Relaxed structures: AgCu2Al4

One point defect at a time was put into AgCu2Al4: Cu vacancy; Ag vacancy. The perfect cell has 28 atoms. Its lattice was held, and the atoms relaxed.

AgCu2Al4 (R-3m), relaxed in PBEsol:
{"group": "R-3m", "cell": {"a": 2.786, "c": 46.038}, "sites": [["Ag", "3a", 0, 0, 0], ["Al", "6c", 0, 0, 0.1408], ["Al", "6c", 0, 0, 0.423], ["Cu", "6c", 0, 0, 0.2861]]}

AgCu2Al4 (R-3m), relaxed in r2SCAN+SOC:
{"group": "R-3m", "cell": {"a": 2.787, "c": 46.134}, "sites": [["Ag", "3a", 0, 0, 0], ["Al", "6c", 0, 0, 0.1412], ["Al", "6c", 0, 0, 0.4238], ["Cu", "6c", 0, 0, 0.2854]]}

A neutral Cu vacancy in AgCu2Al4 (R-3m), 28-atom cell, relaxed in r2SCAN:
{"group": "R3m", "cell": {"a": 5.575, "c": 46.143}, "sites": [["Ag", "3a", 0, 0, 0.4998], ["Ag", "9b", 0.0014, 0.5007, 0.4989], ["Al", "3a", 0, 0, 0.0774], ["Al", "3a", 0, 0, 0.3603], ["Al", "3a", 0, 0, 0.641], ["Al", "3a", 0, 0, 0.9236], ["Al", "9b", 0.1667, 0.3334, 0.2566], ["Al", "9b", 0.1671, 0.3341, 0.9746], ["Al", "9b", 0.1673, 0.3345, 0.6924], ["Al", "9b", 0.1694, 0.3388, 0.4107], ["Cu", "3a", 0, 0, 0.2139], ["Cu", "9b", 0.168, 0.3359, 0.5473], ["Cu", "9b", 0.1686, 0.3372, 0.1189]]}

A neutral Cu vacancy in AgCu2Al4 (R-3m), 28-atom cell, relaxed in PBEsol:
{"group": "R3m", "cell": {"a": 5.572, "c": 46.038}, "sites": [["Ag", "3a", 0, 0, 0.9999], ["Ag", "9b", 0.0018, 0.5009, 0.9988], ["Al", "3a", 0, 0, 0.1406], ["Al", "3a", 0, 0, 0.4229], ["Al", "3a", 0, 0, 0.578], ["Al", "3a", 0, 0, 0.8609], ["Al", "9b", 0.0001, 0.5, 0.4224], ["Al", "9b", 0.1671, 0.3343, 0.4743], ["Al", "9b", 0.1671, 0.3343, 0.1928], ["Al", "9b", 0.1698, 0.3396, 0.9117], ["Cu", "3a", 0, 0, 0.7131], ["Cu", "9b", 0.1682, 0.3364, 0.0466], ["Cu", "9b", 0.1682, 0.3365, 0.6196]]}

A neutral Cu vacancy in AgCu2Al4 (R-3m), 28-atom cell, relaxed in r2SCAN+SOC:
{"group": "R3m", "cell": {"a": 5.575, "c": 46.134}, "sites": [["Ag", "3a", 0, 0, 0.5002], ["Ag", "9b", 0.1674, 0.3347, 0.8345], ["Al", "3a", 0, 0, 0.0764], ["Al", "3a", 0, 0, 0.359], ["Al", "3a", 0, 0, 0.6397], ["Al", "3a", 0, 0, 0.9226], ["Al", "9b", 0, 0.5, 0.0768], ["Al", "9b", 0.0008, 0.5004, 0.3587], ["Al", "9b", 0.0012, 0.5006, 0.6409], ["Al", "9b", 0.0054, 0.5027, 0.9226], ["Cu", "3a", 0, 0, 0.7861], ["Cu", "9b", 0.0025, 0.5013, 0.7861], ["Cu", "9b", 0.0038, 0.5019, 0.2144]]}

A neutral Ag vacancy in AgCu2Al4 (R-3m), 28-atom cell, relaxed in r2SCAN:
{"group": "R-3m", "cell": {"a": 5.575, "c": 46.143}, "sites": [["Ag", "9e", 0, 0.5, 0], ["Al", "6c", 0, 0, 0.1408], ["Al", "6c", 0, 0, 0.4231], ["Al", "18h", 0.0003, 0.5001, 0.423], ["Al", "18h", 0.0005, 0.5002, 0.8591], ["Cu", "6c", 0, 0, 0.2863], ["Cu", "18h", 0.0032, 0.5016, 0.7136]]}

A neutral Ag vacancy in AgCu2Al4 (R-3m), 28-atom cell, relaxed in PBEsol:
{"group": "R-3m", "cell": {"a": 5.572, "c": 46.038}, "sites": [["Ag", "9e", 0, 0.5, 0], ["Al", "6c", 0, 0, 0.1405], ["Al", "6c", 0, 0, 0.4221], ["Al", "18h", 0.0001, 0.5001, 0.4222], ["Al", "18h", 0.0004, 0.5002, 0.8595], ["Cu", "6c", 0, 0, 0.2869], ["Cu", "18h", 0.0058, 0.5029, 0.7128]]}

A neutral Ag vacancy in AgCu2Al4 (R-3m), 28-atom cell, relaxed in r2SCAN+SOC:
{"group": "R-3m", "cell": {"a": 5.575, "c": 46.134}, "sites": [["Ag", "9e", 0, 0.5, 0], ["Al", "6c", 0, 0, 0.1408], ["Al", "6c", 0, 0, 0.4232], ["Al", "18h", 0.0003, 0.5001, 0.4229], ["Al", "18h", 0.0006, 0.5003, 0.8591], ["Cu", "6c", 0, 0, 0.2863], ["Cu", "18h", 0.0031, 0.5016, 0.7136]]}
